Relaxed structures: CsAuC2

In CsAuC2, every Au atom was replaced by Cu or Ag. Each began in the structure of CsAuC2, and the atoms and the lattice relaxed within its symmetry.

CsAuC2 (P4/mmm), relaxed in PBEsol (GPAW):
{"group": "P4/mmm", "cell": {"a": 4.731, "c": 5.214}, "sites": [["Au", "1d", 0.5, 0.5, 0.5], ["C", "2h", 0.5, 0.5, 0.1196], ["Cs", "1a", 0, 0, 0]]}

CsAuC2 (P4/mmm), relaxed in LDA (Quantum ESPRESSO):
{"group": "P4/mmm", "cell": {"a": 4.598, "c": 5.146}, "sites": [["Au", "1d", 0.5, 0.5, 0.5], ["C", "2h", 0.5, 0.5, 0.1206], ["Cs", "1a", 0, 0, 0]]}

CsAuC2 (P4/mmm), relaxed in r2SCAN+rVV10 (VASP):
{"group": "P4/mmm", "cell": {"a": 4.715, "c": 5.185}, "sites": [["Au", "1d", 0.5, 0.5, 0.5], ["C", "2h", 0.5, 0.5, 0.1197], ["Cs", "1a", 0, 0, 0]]}

CsAuC2 (P4/mmm), relaxed in B3LYP+SOC (our DFT code):
{"group": "P4/mmm", "cell": {"a": 4.945, "c": 5.232}, "sites": [["Au", "1d", 0.5, 0.5, 0.5], ["C", "2h", 0.5, 0.5, 0.1179], ["Cs", "1a", 0, 0, 0]]}

CsAuC2 (P4/mmm), relaxed in rev-vdW-DF2 (CP2K):
{"group": "P4/mmm", "cell": {"a": 4.771, "c": 5.217}, "sites": [["Au", "1d", 0.5, 0.5, 0.5], ["C", "2h", 0.5, 0.5, 0.1196], ["Cs", "1a", 0, 0, 0]]}

CsCuC2 (P4/mmm), relaxed in LDA (Quantum ESPRESSO):
{"group": "P4/mmm", "cell": {"a": 4.602, "c": 4.853}, "sites": [["C", "2h", 0.5, 0.5, 0.1285], ["Cs", "1a", 0, 0, 0], ["Cu", "1d", 0.5, 0.5, 0.5]]}

CsCuC2 (P4/mmm), relaxed in B3LYP+SOC (our DFT code):
{"group": "P4/mmm", "cell": {"a": 4.931, "c": 4.975}, "sites": [["C", "2h", 0.5, 0.5, 0.1245], ["Cs", "1a", 0, 0, 0], ["Cu", "1d", 0.5, 0.5, 0.5]]}

CsCuC2 (P4/mmm), relaxed in rev-vdW-DF2 (CP2K):
{"group": "P4/mmm", "cell": {"a": 4.784, "c": 4.949}, "sites": [["C", "2h", 0.5, 0.5, 0.1267], ["Cs", "1a", 0, 0, 0], ["Cu", "1d", 0.5, 0.5, 0.5]]}

CsAgC2 (P4/mmm), relaxed in PBEsol (GPAW):
{"group": "P4/mmm", "cell": {"a": 4.738, "c": 5.257}, "sites": [["Ag", "1d", 0.5, 0.5, 0.5], ["C", "2h", 0.5, 0.5, 0.1188], ["Cs", "1a", 0, 0, 0]]}

CsAgC2 (P4/mmm), relaxed in LDA (Quantum ESPRESSO):
{"group": "P4/mmm", "cell": {"a": 4.612, "c": 5.209}, "sites": [["Ag", "1d", 0.5, 0.5, 0.5], ["C", "2h", 0.5, 0.5, 0.1191], ["Cs", "1a", 0, 0, 0]]}

CsAgC2 (P4/mmm), relaxed in r2SCAN+rVV10 (VASP):
{"group": "P4/mmm", "cell": {"a": 4.732, "c": 5.277}, "sites": [["Ag", "1d", 0.5, 0.5, 0.5], ["C", "2h", 0.5, 0.5, 0.1177], ["Cs", "1a", 0, 0, 0]]}

CsAgC2 (P4/mmm), relaxed in B3LYP+SOC (our DFT code):
{"group": "P4/mmm", "cell": {"a": 4.941, "c": 5.349}, "sites": [["Ag", "1d", 0.5, 0.5, 0.5], ["C", "2h", 0.5, 0.5, 0.1155], ["Cs", "1a", 0, 0, 0]]}

CsAgC2 (P4/mmm), relaxed in rev-vdW-DF2 (CP2K):
{"group": "P4/mmm", "cell": {"a": 4.785, "c": 5.329}, "sites": [["Ag", "1d", 0.5, 0.5, 0.5], ["C", "2h", 0.5, 0.5, 0.1172], ["Cs", "1a", 0, 0, 0]]}
